Relaxed structures: VSiSb

In VSiSb, one V atom in 8 was replaced by Zr, Nb or Mo. All runs used one cell of 24 atoms, in which the atoms and the lattice relaxed.

VSiSb (P4/nmm), relaxed in MS1 (VASP):
{"group": "P4/nmm", "origin": 2, "cell": {"a": 3.538, "c": 7.762}, "sites": [["Sb", "2c", 0.25, 0.25, 0.6231], ["Si", "2a", 0.25, 0.75, 0], ["V", "2c", 0.25, 0.25, 0.2383]]}

VSiSb (P4/nmm), relaxed in HSE06 (our DFT code):
{"group": "P4/nmm", "origin": 2, "cell": {"a": 3.526, "c": 7.71}, "sites": [["Sb", "2c", 0.25, 0.25, 0.6239], ["Si", "2a", 0.25, 0.75, 0], ["V", "2c", 0.25, 0.25, 0.2371]]}

Zr substituting for V in VSiSb (P4/nmm), 1 in 8, relaxed in r2SCAN (our DFT code):
{"group": "I4mm", "cell": {"a": 7.14, "c": 15.885}, "sites": [["Sb", "2a", 0, 0, 0.3131], ["Sb", "2a", 0, 0, 0.8161], ["Sb", "4b", 0, 0.5, 0.3118], ["Sb", "8c", 0.2421, 0.2421, 0.6912], ["Si", "8d", 0, 0.2495, 0.4995], ["Si", "8d", 0, 0.2551, 0.9965], ["V", "2a", 0, 0, 0.6173], ["V", "4b", 0, 0.5, 0.1165], ["V", "8c", 0.2489, 0.2489, 0.3817], ["Zr", "2a", 0, 0, 0.1216]]}

Zr substituting for V in VSiSb (P4/nmm), 1 in 8, relaxed in PBEsol (our DFT code):
{"group": "I4mm", "cell": {"a": 7.093, "c": 15.766}, "sites": [["Sb", "2a", 0, 0, 0.3127], ["Sb", "2a", 0, 0, 0.816], ["Sb", "4b", 0, 0.5, 0.3118], ["Sb", "8c", 0.2424, 0.2424, 0.6911], ["Si", "8d", 0, 0.2494, 0.4996], ["Si", "8d", 0, 0.2548, 0.9965], ["V", "2a", 0, 0, 0.6176], ["V", "4b", 0, 0.5, 0.117], ["V", "8c", 0.2488, 0.2488, 0.3813], ["Zr", "2a", 0, 0, 0.1218]]}

Zr substituting for V in VSiSb (P4/nmm), 1 in 8, relaxed in MS1 (VASP):
{"group": "I4mm", "cell": {"a": 7.127, "c": 15.799}, "sites": [["Sb", "2a", 0, 0, 0.3128], ["Sb", "2a", 0, 0, 0.8162], ["Sb", "4b", 0, 0.5, 0.3118], ["Sb", "8c", 0.2424, 0.2424, 0.6914], ["Si", "8d", 0, 0.2494, 0.4996], ["Si", "8d", 0, 0.2552, 0.9964], ["V", "2a", 0, 0, 0.6184], ["V", "4b", 0, 0.5, 0.1173], ["V", "8c", 0.2486, 0.2486, 0.3808], ["Zr", "2a", 0, 0, 0.1215]]}

Zr substituting for V in VSiSb (P4/nmm), 1 in 8, relaxed in HSE06 (our DFT code):
{"group": "I4mm", "cell": {"a": 7.11, "c": 15.689}, "sites": [["Sb", "2a", 0, 0, 0.3138], ["Sb", "2a", 0, 0, 0.816], ["Sb", "4b", 0, 0.5, 0.3121], ["Sb", "8c", 0.2422, 0.2422, 0.6909], ["Si", "8d", 0, 0.2496, 0.4995], ["Si", "8d", 0, 0.255, 0.9964], ["V", "2a", 0, 0, 0.6179], ["V", "4b", 0, 0.5, 0.1172], ["V", "8c", 0.249, 0.249, 0.3811], ["Zr", "2a", 0, 0, 0.1219]]}

Nb substituting for V in VSiSb (P4/nmm), 1 in 8, relaxed in r2SCAN (our DFT code):
{"group": "I4mm", "cell": {"a": 7.117, "c": 15.731}, "sites": [["Nb", "2a", 0, 0, 0.1199], ["Sb", "2a", 0, 0, 0.3122], ["Sb", "2a", 0, 0, 0.8151], ["Sb", "4b", 0, 0.5, 0.3117], ["Sb", "8c", 0.2452, 0.2452, 0.6901], ["Si", "8d", 0, 0.2495, 0.4997], ["Si", "8d", 0, 0.2535, 0.9979], ["V", "2a", 0, 0, 0.6173], ["V", "4b", 0, 0.5, 0.1174], ["V", "8c", 0.2493, 0.2493, 0.3817]]}

Nb substituting for V in VSiSb (P4/nmm), 1 in 8, relaxed in PBEsol (our DFT code):
{"group": "I4mm", "cell": {"a": 7.071, "c": 15.628}, "sites": [["Nb", "2a", 0, 0, 0.1201], ["Sb", "2a", 0, 0, 0.312], ["Sb", "2a", 0, 0, 0.8151], ["Sb", "4b", 0, 0.5, 0.3117], ["Sb", "8c", 0.2452, 0.2452, 0.6902], ["Si", "8d", 0, 0.2494, 0.4997], ["Si", "8d", 0, 0.2534, 0.9978], ["V", "2a", 0, 0, 0.6177], ["V", "4b", 0, 0.5, 0.1178], ["V", "8c", 0.2492, 0.2492, 0.3813]]}

Nb substituting for V in VSiSb (P4/nmm), 1 in 8, relaxed in MS1 (VASP):
{"group": "I4mm", "cell": {"a": 7.106, "c": 15.642}, "sites": [["Nb", "2a", 0, 0, 0.1199], ["Sb", "2a", 0, 0, 0.3118], ["Sb", "2a", 0, 0, 0.8148], ["Sb", "4b", 0, 0.5, 0.3116], ["Sb", "8c", 0.2455, 0.2455, 0.6902], ["Si", "8d", 0, 0.2495, 0.4998], ["Si", "8d", 0, 0.2538, 0.9978], ["V", "2a", 0, 0, 0.6187], ["V", "4b", 0, 0.5, 0.1188], ["V", "8c", 0.249, 0.249, 0.3807]]}

Nb substituting for V in VSiSb (P4/nmm), 1 in 8, relaxed in HSE06 (our DFT code):
{"group": "I4mm", "cell": {"a": 7.084, "c": 15.55}, "sites": [["Nb", "2a", 0, 0, 0.1204], ["Sb", "2a", 0, 0, 0.3126], ["Sb", "2a", 0, 0, 0.8151], ["Sb", "4b", 0, 0.5, 0.312], ["Sb", "8c", 0.2451, 0.2451, 0.6899], ["Si", "8d", 0, 0.2494, 0.4997], ["Si", "8d", 0, 0.2536, 0.9978], ["V", "2a", 0, 0, 0.6179], ["V", "4b", 0, 0.5, 0.1179], ["V", "8c", 0.2494, 0.2494, 0.3812]]}

Mo substituting for V in VSiSb (P4/nmm), 1 in 8, relaxed in r2SCAN (our DFT code):
{"group": "I4mm", "cell": {"a": 7.105, "c": 15.617}, "sites": [["Mo", "2a", 0, 0, 0.1177], ["Sb", "2a", 0, 0, 0.3126], ["Sb", "2a", 0, 0, 0.814], ["Sb", "4b", 0, 0.5, 0.312], ["Sb", "8c", 0.247, 0.247, 0.6896], ["Si", "8d", 0, 0.2495, 0.4999], ["Si", "8d", 0, 0.2528, 0.9983], ["V", "2a", 0, 0, 0.6176], ["V", "4b", 0, 0.5, 0.118], ["V", "8c", 0.2499, 0.2499, 0.3818]]}

Mo substituting for V in VSiSb (P4/nmm), 1 in 8, relaxed in PBEsol (our DFT code):
{"group": "I4mm", "cell": {"a": 7.061, "c": 15.524}, "sites": [["Mo", "2a", 0, 0, 0.118], ["Sb", "2a", 0, 0, 0.3127], ["Sb", "2a", 0, 0, 0.8141], ["Sb", "4b", 0, 0.5, 0.312], ["Sb", "8c", 0.247, 0.247, 0.6896], ["Si", "8d", 0, 0.2494, 0.4999], ["Si", "8d", 0, 0.2528, 0.9982], ["V", "2a", 0, 0, 0.6179], ["V", "4b", 0, 0.5, 0.1183], ["V", "8c", 0.2498, 0.2498, 0.3814]]}

Mo substituting for V in VSiSb (P4/nmm), 1 in 8, relaxed in MS1 (VASP):
{"group": "I4mm", "cell": {"a": 7.096, "c": 15.535}, "sites": [["Mo", "2a", 0, 0, 0.118], ["Sb", "2a", 0, 0, 0.3124], ["Sb", "2a", 0, 0, 0.8137], ["Sb", "4b", 0, 0.5, 0.3119], ["Sb", "8c", 0.2472, 0.2472, 0.6897], ["Si", "8d", 0, 0.2495, 0.5], ["Si", "8d", 0, 0.2531, 0.9982], ["V", "2a", 0, 0, 0.6189], ["V", "4b", 0, 0.5, 0.1192], ["V", "8c", 0.2497, 0.2497, 0.3807]]}

Mo substituting for V in VSiSb (P4/nmm), 1 in 8, relaxed in HSE06 (our DFT code):
{"group": "I4mm", "cell": {"a": 7.072, "c": 15.438}, "sites": [["Mo", "2a", 0, 0, 0.1183], ["Sb", "2a", 0, 0, 0.3128], ["Sb", "2a", 0, 0, 0.8141], ["Sb", "4b", 0, 0.5, 0.3122], ["Sb", "8c", 0.2469, 0.2469, 0.6895], ["Si", "8d", 0, 0.2494, 0.4999], ["Si", "8d", 0, 0.2529, 0.9982], ["V", "2a", 0, 0, 0.6181], ["V", "4b", 0, 0.5, 0.1184], ["V", "8c", 0.2499, 0.2499, 0.3813]]}
